Relaxed structures: CdAg11Al20

A second Cd atom was put on Ag sites at different distances from the first, in Cd-doped Ag3Al5. All runs used one cell of 32 atoms, in which the atoms and the lattice relaxed.

CdAg11Al20 (I-4m2), relaxed in r2SCAN:
{"group": "I-4m2", "cell": {"a": 8.099, "c": 16.281}, "sites": [["Ag", "2b", 0, 0, 0.5], ["Ag", "4f", 0, 0.5, 0.5008], ["Ag", "8i", 0, 0.2471, 0.6287], ["Ag", "8i", 0, 0.2524, 0.1269], ["Al", "2c", 0, 0.5, 0.25], ["Al", "2d", 0, 0.5, 0.75], ["Al", "4e", 0, 0, 0.2472], ["Al", "8g", 0.2449, 0.2449, 0.5], ["Al", "8h", 0.2496, 0.2504, 0.25], ["Al", "8i", 0, 0.2499, 0.3747], ["Al", "8i", 0, 0.2562, 0.875], ["Cd", "2a", 0, 0, 0]]}

CdAg11Al20 (I-4m2), relaxed in PBEsol:
{"group": "I-4m2", "cell": {"a": 8.067, "c": 16.253}, "sites": [["Ag", "2b", 0, 0, 0.5], ["Ag", "4f", 0, 0.5, 0.5008], ["Ag", "8i", 0, 0.2466, 0.6287], ["Ag", "8i", 0, 0.2523, 0.1267], ["Al", "2c", 0, 0.5, 0.25], ["Al", "2d", 0, 0.5, 0.75], ["Al", "4e", 0, 0, 0.2469], ["Al", "8g", 0.2448, 0.2448, 0.5], ["Al", "8h", 0.2495, 0.2505, 0.25], ["Al", "8i", 0, 0.2501, 0.3755], ["Al", "8i", 0, 0.2569, 0.8758], ["Cd", "2a", 0, 0, 0]]}

CdAg5Al10 (Cm), close pair, relaxed in r2SCAN:
{"group": "Cm", "cell": {"a": 17.853, "b": 8.126, "c": 8.121, "beta": 113.48}, "sites": [["Ag", "2a", 0.0006, 0.5, 0.0021], ["Ag", "2a", 0.0009, 0.5, 0.4978], ["Ag", "2a", 0.0012, 0, 0.4955], ["Ag", "2a", 0.3715, 0, 0.1339], ["Ag", "2a", 0.3721, 0.5, 0.1345], ["Ag", "2a", 0.3726, 0, 0.6315], ["Ag", "4b", 0.1264, 0.2517, 0.1201], ["Ag", "4b", 0.1283, 0.2519, 0.622], ["Al", "2a", 0.1218, 0, 0.8609], ["Al", "2a", 0.1249, 0, 0.3777], ["Al", "2a", 0.125, 0.5, 0.8718], ["Al", "2a", 0.1264, 0.5, 0.3736], ["Al", "2a", 0.245, 0, 0.2432], ["Al", "2a", 0.2485, 0.5, 0.2455], ["Al", "2a", 0.2491, 0, 0.75], ["Al", "2a", 0.2517, 0.5, 0.756], ["Al", "4b", 0.0009, 0.2603, 0.7434], ["Al", "4b", 0.0009, 0.2569, 0.2532], ["Al", "4b", 0.2486, 0.2486, 0.9973], ["Al", "4b", 0.2491, 0.2473, 0.4959], ["Al", "4b", 0.3751, 0.2443, 0.3773], ["Al", "4b", 0.3761, 0.2401, 0.8851], ["Cd", "2a", 0.0006, 0, 0.007], ["Cd", "2a", 0.3773, 0.5, 0.6307]]}

CdAg5Al10 (Cm), close pair, relaxed in PBEsol:
{"group": "Cm", "cell": {"a": 17.785, "b": 8.095, "c": 8.096, "beta": 113.24}, "sites": [["Ag", "2a", 0.127, 0.5, 0.366], ["Ag", "2a", 0.1274, 0, 0.8629], ["Ag", "2a", 0.1282, 0.5, 0.8632], ["Ag", "2a", 0.4989, 0.5, 0.5038], ["Ag", "2a", 0.4991, 0, 0.5015], ["Ag", "2a", 0.4992, 0, 0.9966], ["Ag", "4b", 0.3719, 0.2477, 0.3805], ["Ag", "4b", 0.3741, 0.2488, 0.8826], ["Al", "2a", 0.2481, 0, 0.2437], ["Al", "2a", 0.2511, 0.5, 0.2502], ["Al", "2a", 0.2516, 0, 0.7544], ["Al", "2a", 0.2554, 0.5, 0.7577], ["Al", "2a", 0.3744, 0, 0.6286], ["Al", "2a", 0.3756, 0, 0.1295], ["Al", "2a", 0.376, 0.5, 0.6238], ["Al", "2a", 0.3792, 0.5, 0.142], ["Al", "4b", 0.123, 0.2609, 0.1125], ["Al", "4b", 0.1241, 0.2558, 0.6207], ["Al", "4b", 0.251, 0.2529, 0.5051], ["Al", "4b", 0.2513, 0.2513, 0.0032], ["Al", "4b", 0.499, 0.2394, 0.2568], ["Al", "4b", 0.499, 0.2432, 0.7467], ["Cd", "2a", 0.1224, 0, 0.367], ["Cd", "2a", 0.4996, 0.5, 0.9929]]}

CdAg5Al10 (Imm2), middle pair, relaxed in r2SCAN:
{"group": "Imm2", "cell": {"a": 8.119, "b": 8.127, "c": 16.353}, "sites": [["Ag", "2a", 0, 0, 0.4995], ["Ag", "2b", 0, 0.5, 0.4996], ["Ag", "4c", 0.2454, 0, 0.6282], ["Ag", "4c", 0.2455, 0.5, 0.6283], ["Ag", "4d", 0, 0.2499, 0.873], ["Ag", "4d", 0, 0.2502, 0.3703], ["Al", "2a", 0, 0, 0.2477], ["Al", "2a", 0, 0, 0.7524], ["Al", "2b", 0, 0.5, 0.2475], ["Al", "2b", 0, 0.5, 0.7524], ["Al", "4c", 0.2438, 0, 0.374], ["Al", "4c", 0.2438, 0.5, 0.374], ["Al", "4d", 0, 0.25, 0.1265], ["Al", "4d", 0, 0.2501, 0.6262], ["Al", "8e", 0.2395, 0.25, 0.4998], ["Al", "8e", 0.2489, 0.25, 0.7501], ["Cd", "2a", 0, 0, 0.0002], ["Cd", "2b", 0, 0.5, 0.0002]]}

CdAg5Al10 (Imm2), middle pair, relaxed in PBEsol:
{"group": "Imm2", "cell": {"a": 8.082, "b": 8.1, "c": 16.32}, "sites": [["Ag", "2a", 0, 0, 0.4996], ["Ag", "2b", 0, 0.5, 0.4995], ["Ag", "4c", 0.2452, 0.5, 0.6281], ["Ag", "4c", 0.2453, 0, 0.6281], ["Ag", "4d", 0, 0.2499, 0.3702], ["Ag", "4d", 0, 0.2499, 0.8733], ["Al", "2a", 0, 0, 0.2472], ["Al", "2a", 0, 0, 0.7527], ["Al", "2b", 0, 0.5, 0.2474], ["Al", "2b", 0, 0.5, 0.7527], ["Al", "4c", 0.2432, 0.5, 0.3747], ["Al", "4c", 0.2432, 0, 0.3747], ["Al", "4d", 0, 0.25, 0.6256], ["Al", "4d", 0, 0.25, 0.1256], ["Al", "8e", 0.2393, 0.25, 0.4998], ["Al", "8e", 0.2489, 0.25, 0.7501], ["Cd", "2a", 0, 0, 0.0002], ["Cd", "2b", 0, 0.5, 0.0001]]}

CdAg5Al10 (Cm), far pair, relaxed in r2SCAN:
{"group": "Cm", "cell": {"a": 17.855, "b": 8.131, "c": 8.117, "beta": 113.53}, "sites": [["Ag", "2a", 0.0004, 0.5, 0.5026], ["Ag", "2a", 0.0016, 0, 0.5039], ["Ag", "2a", 0.3711, 0, 0.6271], ["Ag", "2a", 0.3732, 0.5, 0.6321], ["Ag", "2a", 0.3735, 0.5, 0.1359], ["Ag", "2a", 0.4998, 0, 0.9945], ["Ag", "4b", 0.1267, 0.2532, 0.1213], ["Ag", "4b", 0.1279, 0.2533, 0.6211], ["Al", "2a", 0.1222, 0.5, 0.3683], ["Al", "2a", 0.1244, 0.5, 0.8706], ["Al", "2a", 0.1251, 0, 0.3785], ["Al", "2a", 0.1261, 0, 0.8659], ["Al", "2a", 0.2461, 0, 0.2479], ["Al", "2a", 0.2487, 0.5, 0.2495], ["Al", "2a", 0.2492, 0, 0.746], ["Al", "2a", 0.2506, 0.5, 0.7511], ["Al", "4b", 0.0005, 0.2537, 0.7427], ["Al", "4b", 0.0016, 0.2481, 0.2548], ["Al", "4b", 0.2488, 0.2518, 0.4967], ["Al", "4b", 0.249, 0.2529, 0.9969], ["Al", "4b", 0.375, 0.2483, 0.876], ["Al", "4b", 0.3759, 0.2553, 0.3857], ["Cd", "2a", 0.0012, 0, 0.9999], ["Cd", "2a", 0.376, 0, 0.1355]]}

CdAg5Al10 (Cm), far pair, relaxed in PBEsol:
{"group": "Cm", "cell": {"a": 17.793, "b": 8.102, "c": 8.088, "beta": 113.3}, "sites": [["Ag", "2a", 0.0004, 0.5, 0.5028], ["Ag", "2a", 0.0015, 0, 0.5045], ["Ag", "2a", 0.3714, 0, 0.6284], ["Ag", "2a", 0.3739, 0.5, 0.6353], ["Ag", "2a", 0.374, 0.5, 0.1379], ["Ag", "2a", 0.4996, 0, 0.9952], ["Ag", "4b", 0.1263, 0.2534, 0.1189], ["Ag", "4b", 0.1276, 0.2535, 0.619], ["Al", "2a", 0.1213, 0.5, 0.3662], ["Al", "2a", 0.1237, 0.5, 0.869], ["Al", "2a", 0.1245, 0, 0.378], ["Al", "2a", 0.1252, 0, 0.8634], ["Al", "2a", 0.2454, 0, 0.2474], ["Al", "2a", 0.2486, 0.5, 0.2494], ["Al", "2a", 0.2494, 0, 0.7461], ["Al", "2a", 0.2506, 0.5, 0.7513], ["Al", "4b", 0.0007, 0.2541, 0.7426], ["Al", "4b", 0.0015, 0.248, 0.2545], ["Al", "4b", 0.2488, 0.2521, 0.4961], ["Al", "4b", 0.249, 0.2529, 0.9965], ["Al", "4b", 0.376, 0.2479, 0.8779], ["Al", "4b", 0.3767, 0.256, 0.3877], ["Cd", "2a", 0.0014, 0, 0.0006], ["Cd", "2a", 0.3761, 0, 0.1381]]}
